Relaxed structures: TaReSi

In TaReSi, every Ta atom was replaced by Ti, Mo or Hf. Each began in the structure of TaReSi, and the atoms and the lattice relaxed within its symmetry.

TaReSi (P-62m), relaxed in LDA (VASP):
{"group": "P-62m", "cell": {"a": 6.821, "c": 3.231}, "sites": [["Re", "3g", 0, 0.7382, 0.5], ["Si", "1a", 0, 0, 0], ["Si", "2d", "1/3", "2/3", 0.5], ["Ta", "3f", 0, 0.3995, 0]]}

TaReSi (P-62m), relaxed in BEEF-vdW (VASP):
{"group": "P-62m", "cell": {"a": 6.878, "c": 3.294}, "sites": [["Re", "3g", 0, 0.7399, 0.5], ["Si", "1a", 0, 0, 0], ["Si", "2d", "1/3", "2/3", 0.5], ["Ta", "3f", 0, 0.4005, 0]]}

TaReSi (P-62m), relaxed in TPSS (VASP):
{"group": "P-62m", "cell": {"a": 6.855, "c": 3.265}, "sites": [["Re", "3g", 0, 0.7397, 0.5], ["Si", "1a", 0, 0, 0], ["Si", "2d", "1/3", "2/3", 0.5], ["Ta", "3f", 0, 0.4001, 0]]}

TiReSi (P-62m), relaxed in LDA (VASP):
{"group": "P-62m", "cell": {"a": 6.731, "c": 3.191}, "sites": [["Re", "3g", 0, 0.7367, 0.5], ["Si", "1a", 0, 0, 0], ["Si", "2d", "1/3", "2/3", 0.5], ["Ti", "3f", 0, 0.4028, 0]]}

TiReSi (P-62m), relaxed in BEEF-vdW (VASP):
{"group": "P-62m", "cell": {"a": 6.809, "c": 3.238}, "sites": [["Re", "3g", 0, 0.7374, 0.5], ["Si", "1a", 0, 0, 0], ["Si", "2d", "1/3", "2/3", 0.5], ["Ti", "3f", 0, 0.4026, 0]]}

TiReSi (P-62m), relaxed in TPSS (VASP):
{"group": "P-62m", "cell": {"a": 6.783, "c": 3.217}, "sites": [["Re", "3g", 0, 0.7376, 0.5], ["Si", "1a", 0, 0, 0], ["Si", "2d", "1/3", "2/3", 0.5], ["Ti", "3f", 0, 0.4021, 0]]}

MoReSi (P-62m), unstable to distortion according to a learned potential, relaxed in PBEsol (our DFT code):
{"group": "P-62m", "cell": {"a": 7.053, "c": 2.913}, "sites": [["Mo", "3f", 0, 0.374, 0], ["Re", "3g", 0, 0.7066, 0.5], ["Si", "1a", 0, 0, 0], ["Si", "2d", "1/3", "2/3", 0.5]]}

MoReSi (P-62m), unstable to distortion according to a learned potential, relaxed in LDA (VASP):
{"group": "P-62m", "cell": {"a": 7.035, "c": 2.906}, "sites": [["Mo", "3f", 0, 0.3739, 0], ["Re", "3g", 0, 0.7064, 0.5], ["Si", "1a", 0, 0, 0], ["Si", "2d", "1/3", "2/3", 0.5]]}

MoReSi (P-62m), unstable to distortion according to a learned potential, relaxed in BEEF-vdW (VASP):
{"group": "P-62m", "cell": {"a": 7.109, "c": 2.947}, "sites": [["Mo", "3f", 0, 0.3747, 0], ["Re", "3g", 0, 0.7074, 0.5], ["Si", "1a", 0, 0, 0], ["Si", "2d", "1/3", "2/3", 0.5]]}

MoReSi (P-62m), unstable to distortion according to a learned potential, relaxed in TPSS (VASP):
{"group": "P-62m", "cell": {"a": 7.081, "c": 2.927}, "sites": [["Mo", "3f", 0, 0.3747, 0], ["Re", "3g", 0, 0.7076, 0.5], ["Si", "1a", 0, 0, 0], ["Si", "2d", "1/3", "2/3", 0.5]]}

HfReSi (P-62m), relaxed in LDA (VASP):
{"group": "P-62m", "cell": {"a": 6.88, "c": 3.346}, "sites": [["Hf", "3f", 0, 0.4032, 0], ["Re", "3g", 0, 0.7434, 0.5], ["Si", "1a", 0, 0, 0], ["Si", "2d", "1/3", "2/3", 0.5]]}

HfReSi (P-62m), relaxed in BEEF-vdW (VASP):
{"group": "P-62m", "cell": {"a": 6.965, "c": 3.396}, "sites": [["Hf", "3f", 0, 0.4031, 0], ["Re", "3g", 0, 0.744, 0.5], ["Si", "1a", 0, 0, 0], ["Si", "2d", "1/3", "2/3", 0.5]]}

HfReSi (P-62m), relaxed in TPSS (VASP):
{"group": "P-62m", "cell": {"a": 6.935, "c": 3.371}, "sites": [["Hf", "3f", 0, 0.4026, 0], ["Re", "3g", 0, 0.744, 0.5], ["Si", "1a", 0, 0, 0], ["Si", "2d", "1/3", "2/3", 0.5]]}

HfReSi (P-62m), held on the lattice of TaReSi, relaxed in r2SCAN (our DFT code):
{"group": "P-62m", "cell": {"a": 6.827, "c": 3.287}, "sites": [["Hf", "3f", 0, 0.4027, 0], ["Re", "3g", 0, 0.7433, 0.5], ["Si", "1a", 0, 0, 0], ["Si", "2d", "1/3", "2/3", 0.5]]}

HfReSi (P-62m), held on the lattice of TaReSi, relaxed in PBEsol (our DFT code):
{"group": "P-62m", "cell": {"a": 6.834, "c": 3.247}, "sites": [["Hf", "3f", 0, 0.402, 0], ["Re", "3g", 0, 0.7425, 0.5], ["Si", "1a", 0, 0, 0], ["Si", "2d", "1/3", "2/3", 0.5]]}

HfReSi (P-62m), held on the lattice of TaReSi, relaxed in LDA (VASP):
{"group": "P-62m", "cell": {"a": 6.822, "c": 3.23}, "sites": [["Hf", "3f", 0, 0.4018, 0], ["Re", "3g", 0, 0.7417, 0.5], ["Si", "1a", 0, 0, 0], ["Si", "2d", "1/3", "2/3", 0.5]]}

HfReSi (P-62m), held on the lattice of TaReSi, relaxed in BEEF-vdW (VASP):
{"group": "P-62m", "cell": {"a": 6.878, "c": 3.293}, "sites": [["Hf", "3f", 0, 0.4023, 0], ["Re", "3g", 0, 0.7427, 0.5], ["Si", "1a", 0, 0, 0], ["Si", "2d", "1/3", "2/3", 0.5]]}

HfReSi (P-62m), held on the lattice of TaReSi, relaxed in TPSS (VASP):
{"group": "P-62m", "cell": {"a": 6.855, "c": 3.265}, "sites": [["Hf", "3f", 0, 0.4017, 0], ["Re", "3g", 0, 0.7425, 0.5], ["Si", "1a", 0, 0, 0], ["Si", "2d", "1/3", "2/3", 0.5]]}
